Relaxed structures from a DFT study of F on As's site in InAs (F-43m)

They can include metastable forms and reference structures, such as a clean host or a free molecule. Learned potentials proposed many of the starting structures, and made any amorphous part.

A periodic cell (As26FIn27, charge +1, atomic moments summing to 0.5 μB), relaxed in r2SCAN+rVV10:
54
Lattice="9.1235 0 -9.1235 0 9.1235 -9.1235 9.1235 9.1235 0" pbc="T T T"
In 9.102 9.148 -18.17
As 13.696 13.694 -16.706
As 16.716 16.722 -16.678
F 10.225 10.401 -16.639
In 9.16 12.048 -15.281
In 12.158 9.114 -15.178
In 12.151 15.201 -15.193
As 10.604 7.612 -13.688
As 7.608 10.613 -13.701
As 13.679 10.666 -13.684
As 10.62 13.636 -13.726
As 16.717 13.682 -13.661
As 13.653 16.717 -13.663
In 6.075 6.094 -12.155
In 12.148 12.177 -12.158
In 9.106 9.129 -12.127
As 10.648 4.574 -10.64
As 7.591 7.595 -10.627
As 13.681 7.615 -10.637
As 4.566 10.642 -10.639
As 10.645 10.642 -10.64
As 16.744 10.676 -10.615
As 7.613 13.683 -10.644
As 13.667 13.696 -10.646
As 10.639 16.767 -10.597
In 6.059 3.061 -9.119
In 9.127 6.093 -9.112
In 6.095 9.139 -9.11
In 12.156 9.129 -9.112
In 9.125 12.16 -9.12
In 12.145 15.201 -9.114
As 7.634 4.525 -7.608
As 4.545 7.615 -7.616
As 10.647 7.6 -7.595
As 7.611 10.645 -7.594
As 13.679 10.643 -7.604
As 10.638 13.673 -7.599
In 6.099 6.082 -6.075
In 9.133 9.126 -6.08
In 15.159 9.115 -6.062
In 6.101 12.168 -6.079
In 12.164 12.161 -6.083
In 9.119 15.173 -6.073
As 4.561 4.561 -4.577
As 7.61 7.607 -4.562
As 10.639 10.649 -4.562
In 6.1 3.066 -3.058
In 3.069 6.105 -3.058
In 3.027 0.02 -3.032
In 0.02 3.054 -3.038
In 9.127 6.092 -3.036
In 6.1 9.121 -3.025
In 3.072 3.077 -0.012
In 6.097 6.097 -0.021

A periodic cell (As26FIn27, charge +2), relaxed in HSE06:
54
Lattice="9.1235 0 -9.1235 0 9.1235 -9.1235 9.1235 9.1235 0" pbc="T T T"
F 10.716 9.896 -16.797
As 13.725 13.736 -16.666
As 16.752 16.735 -16.659
As 13.618 10.611 -13.756
As 10.579 7.61 -13.71
As 7.569 10.628 -13.65
As 16.712 13.65 -13.67
As 13.706 16.736 -13.677
As 10.704 13.738 -13.635
In 12.174 6.145 -12.191
In 15.208 9.128 -12.164
In 12.174 12.122 -12.159
In 15.213 15.198 -12.168
In 9.138 9.146 -12.132
As 10.59 4.611 -10.684
As 7.595 7.611 -10.662
As 4.577 10.61 -10.663
As 13.714 13.643 -10.671
As 13.68 7.63 -10.637
As 16.799 10.615 -10.58
As 10.64 10.66 -10.629
As 7.601 13.709 -10.629
As 10.715 16.708 -10.639
In 15.233 6.144 -9.127
In 9.134 6.152 -9.115
In 6.124 9.133 -9.114
In 12.165 9.148 -9.122
In 15.204 12.121 -9.129
In 9.117 12.181 -9.123
In 12.186 15.125 -9.146
In 9.19 18.136 -9.087
As 7.555 4.615 -7.664
As 4.557 7.584 -7.677
As 10.643 7.645 -7.601
As 7.611 10.655 -7.604
As 13.67 10.66 -7.598
As 10.646 13.673 -7.606
In 3.002 9.012 -6.152
In 3.044 3.061 -6.074
In 6.053 6.133 -6.065
In 12.156 6.154 -6.087
In 9.119 9.145 -6.079
In 15.175 9.149 -6.096
In 6.087 12.128 -6.072
In 9.114 15.139 -6.07
In 8.809 3.399 -5.767
As 4.551 4.588 -4.561
As 7.606 7.622 -4.564
As 10.646 10.655 -4.575
In 12.153 9.133 -3.084
In 6.068 3.095 -3.025
In 9.105 6.13 -3.008
In 9.121 12.13 -3.047
In 3.313 3.343 -0.267

A periodic cell (As26FIn27, charge +1, net moment 1 μB), relaxed in HSE06:
54
Lattice="9.1235 0 -9.1235 0 9.1235 -9.1235 9.1235 9.1235 0" pbc="T T T"
F 10.674 9.883 -16.774
As 13.698 13.718 -16.7
As 16.736 16.724 -16.68
As 10.598 7.602 -13.697
As 13.634 10.626 -13.742
As 7.628 10.676 -13.709
As 10.677 13.726 -13.668
As 16.712 13.658 -13.67
As 13.705 16.751 -13.675
In 6.087 6.086 -12.165
In 12.176 6.11 -12.177
In 15.207 9.133 -12.165
In 9.121 9.155 -12.163
In 12.165 12.152 -12.175
As 10.619 4.594 -10.654
As 7.596 7.629 -10.661
As 13.708 13.654 -10.664
As 13.683 7.623 -10.643
As 16.785 10.628 -10.593
As 4.534 10.67 -10.616
As 10.646 10.654 -10.646
As 7.606 13.694 -10.64
As 10.698 16.714 -10.647
In 6.096 3.028 -9.12
In 12.17 3.133 -9.127
In 9.123 6.134 -9.132
In 15.218 6.11 -9.137
In 12.164 9.142 -9.121
In 6.093 9.152 -9.135
In 9.122 12.166 -9.127
In 12.181 15.151 -9.139
In 9.162 18.141 -9.103
As 4.562 7.595 -7.658
As 7.592 4.601 -7.635
As 10.648 7.624 -7.603
As 7.602 10.653 -7.604
As 13.688 10.653 -7.604
As 10.646 13.672 -7.604
In 6.082 0.031 -6.077
In 3.046 3.043 -6.08
In 9.102 3.162 -6.057
In 6.071 6.109 -6.07
In 12.176 6.132 -6.076
In 3.014 9.024 -6.126
In 9.128 9.141 -6.087
In 6.074 12.155 -6.086
In 9.114 15.155 -6.072
As 4.557 4.575 -4.567
As 7.606 7.623 -4.566
As 10.646 10.652 -4.562
In 3.053 0.026 -3.05
In 0.008 3.033 -3.034
In 6.078 3.069 -3.039
In 9.108 6.108 -3.03

A periodic cell (As26FIn27), relaxed in HSE06:
54
Lattice="9.1235 0 -9.1235 0 9.1235 -9.1235 9.1235 9.1235 0" pbc="T T T"
F 10.657 9.542 -16.754
As 13.633 13.72 -16.73
As 16.679 16.68 -16.68
In 15.156 12.188 -15.232
As 7.76 10.816 -13.859
As 13.61 10.614 -13.764
As 10.586 7.557 -13.653
As 10.645 13.725 -13.737
As 16.689 13.654 -13.663
As 13.714 16.836 -13.658
In 6.076 6.121 -12.175
In 9.084 9.219 -12.239
In 15.206 9.165 -12.166
In 12.141 12.188 -12.218
In 9.14 3.071 -12.126
In 12.182 6.079 -12.14
As 7.555 7.72 -10.697
As 10.642 10.664 -10.676
As 7.59 13.677 -10.656
As 13.711 13.654 -10.686
As 10.69 16.673 -10.698
As 10.629 4.609 -10.604
As 13.68 7.641 -10.648
As 16.799 10.62 -10.575
As 4.386 10.813 -10.482
In 9.066 6.186 -9.183
In 6.013 9.217 -9.166
In 12.179 15.147 -9.152
In 6.122 3.067 -9.111
In 12.149 9.159 -9.122
In 9.112 12.157 -9.136
In 9.124 18.03 -9.13
In 11.764 3.063 -8.741
As 4.599 7.552 -7.666
As 7.641 4.608 -7.621
As 10.637 7.628 -7.611
As 7.574 10.662 -7.607
As 13.702 10.664 -7.615
As 10.638 13.668 -7.611
In 9.495 3.073 -6.472
In 6.138 0.093 -6.053
In 6.106 6.076 -6.064
In 3.037 8.91 -6.095
In 9.128 9.157 -6.098
In 12.163 12.157 -6.084
In 9.1 15.149 -6.069
In 12.207 6.173 -6.044
As 4.556 4.558 -4.566
As 7.599 7.639 -4.569
As 10.633 10.663 -4.545
In 9.094 6.071 -3.078
In 3.071 0.09 -2.985
In 6.07 3.027 -3.047
In 6.049 6.074 -0.027

A periodic cell (As26FIn27, charge +2), relaxed in DD-RSH-CAM:
54
Lattice="9.1235 0 -9.1235 0 9.1235 -9.1235 9.1235 9.1235 0" pbc="T T T"
F 10.653 9.852 -16.737
As 13.735 13.744 -16.667
As 16.752 16.734 -16.657
As 13.61 10.607 -13.764
As 10.578 7.613 -13.71
As 7.582 10.615 -13.664
As 16.707 13.646 -13.664
As 13.701 16.734 -13.674
As 10.706 13.741 -13.637
In 12.175 6.145 -12.203
In 15.205 9.134 -12.166
In 12.175 12.122 -12.162
In 15.209 15.196 -12.166
In 9.139 9.14 -12.126
As 10.59 4.618 -10.693
As 7.595 7.606 -10.657
As 4.578 10.612 -10.662
As 13.713 13.642 -10.668
As 13.684 7.624 -10.641
As 16.804 10.608 -10.572
As 10.642 10.661 -10.629
As 7.606 13.706 -10.64
As 10.718 16.728 -10.623
In 15.245 6.143 -9.131
In 9.141 6.152 -9.11
In 0.076 9.03 -9.056
In 6.125 9.137 -9.111
In 12.169 9.146 -9.128
In 15.208 12.12 -9.131
In 9.121 12.181 -9.124
In 12.186 15.129 -9.144
As 7.558 4.615 -7.663
As 4.543 7.603 -7.677
As 10.645 7.653 -7.601
As 7.617 10.658 -7.604
As 13.67 10.661 -7.602
As 10.645 13.678 -7.603
In 2.973 9.029 -6.162
In 3.043 3.058 -6.079
In 6.047 6.137 -6.075
In 12.153 6.155 -6.093
In 9.115 9.142 -6.074
In 15.168 9.143 -6.098
In 6.086 12.124 -6.075
In 9.109 15.136 -6.064
In 8.833 3.377 -5.788
As 4.558 4.582 -4.566
As 7.603 7.617 -4.562
As 10.646 10.656 -4.578
In 12.151 9.136 -3.082
In 6.08 3.08 -3.039
In 9.116 6.138 -3.003
In 9.121 12.125 -3.044
In 3.329 3.37 -0.284

A periodic cell (As26FIn27, charge +1, net moment 1 μB), relaxed in DD-RSH-CAM:
54
Lattice="9.1235 0 -9.1235 0 9.1235 -9.1235 9.1235 9.1235 0" pbc="T T T"
F 10.664 9.825 -16.763
As 13.699 13.72 -16.699
As 16.748 16.734 -16.683
As 13.623 10.623 -13.751
As 10.602 7.61 -13.705
As 7.632 10.676 -13.714
As 10.678 13.73 -13.666
As 16.712 13.66 -13.671
As 13.709 16.752 -13.674
In 6.087 6.085 -12.165
In 12.174 6.11 -12.179
In 15.205 9.133 -12.165
In 9.121 9.153 -12.166
In 12.162 12.151 -12.178
As 10.617 4.593 -10.654
As 7.599 7.63 -10.662
As 13.707 13.655 -10.666
As 13.684 7.624 -10.642
As 16.797 10.625 -10.583
As 4.525 10.672 -10.61
As 10.646 10.654 -10.645
As 7.609 13.695 -10.637
As 10.699 16.723 -10.639
In 6.097 3.027 -9.124
In 12.15 3.121 -9.105
In 9.125 6.134 -9.132
In 0.067 9.036 -9.079
In 12.166 9.142 -9.123
In 6.093 9.152 -9.139
In 9.123 12.166 -9.126
In 12.182 15.148 -9.14
As 4.558 7.604 -7.66
As 7.588 4.607 -7.638
As 10.65 7.627 -7.602
As 7.603 10.653 -7.604
As 13.691 10.655 -7.604
As 10.648 13.674 -7.603
In 2.992 9.038 -6.154
In 6.083 0.027 -6.08
In 3.045 3.042 -6.081
In 9.114 3.158 -6.073
In 6.065 6.113 -6.069
In 12.177 6.131 -6.076
In 9.127 9.14 -6.087
In 6.072 12.153 -6.086
In 9.114 15.155 -6.072
As 4.556 4.574 -4.566
As 7.607 7.626 -4.565
As 10.647 10.652 -4.562
In 3.052 0.022 -3.052
In 0.005 3.031 -3.037
In 6.078 3.067 -3.037
In 9.109 6.11 -3.025
In 6.1 6.111 -0.011

A periodic cell (As26FIn27), relaxed in DD-RSH-CAM:
54
Lattice="9.1235 0 -9.1235 0 9.1235 -9.1235 9.1235 9.1235 0" pbc="T T T"
F 10.648 9.5 -16.751
As 13.628 13.718 -16.732
As 16.681 16.682 -16.683
In 15.151 12.185 -15.232
As 7.763 10.824 -13.859
As 13.6 10.609 -13.773
As 10.584 7.56 -13.656
As 16.688 13.649 -13.661
As 10.645 13.723 -13.742
As 13.72 16.842 -13.653
In 6.077 6.118 -12.173
In 9.085 9.22 -12.238
In 15.203 9.171 -12.169
In 12.142 12.184 -12.221
In 9.14 3.067 -12.122
In 12.178 6.079 -12.141
As 13.68 7.644 -10.65
As 7.553 7.724 -10.697
As 10.643 10.665 -10.673
As 13.714 13.649 -10.685
As 7.59 13.68 -10.658
As 10.687 16.677 -10.696
As 10.632 4.605 -10.598
As 16.805 10.615 -10.569
As 4.387 10.822 -10.481
In 9.066 6.188 -9.183
In 6.011 9.22 -9.165
In 12.178 15.145 -9.156
In 6.127 3.063 -9.109
In 12.152 9.159 -9.121
In 9.112 12.161 -9.136
In 9.14 18.042 -9.112
In 11.768 3.052 -8.742
As 4.594 7.557 -7.667
As 7.649 4.604 -7.617
As 10.638 7.628 -7.611
As 7.575 10.665 -7.607
As 13.703 10.665 -7.613
As 10.638 13.67 -7.611
In 9.498 3.061 -6.469
In 6.143 0.094 -6.053
In 6.106 6.078 -6.07
In 3.013 8.923 -6.116
In 9.128 9.159 -6.097
In 12.165 12.161 -6.083
In 9.096 15.147 -6.069
In 12.209 6.179 -6.042
As 4.559 4.563 -4.565
As 7.596 7.643 -4.571
As 10.635 10.665 -4.545
In 9.094 6.072 -3.082
In 3.071 0.092 -2.982
In 6.071 3.023 -3.049
In 6.047 6.074 -0.029
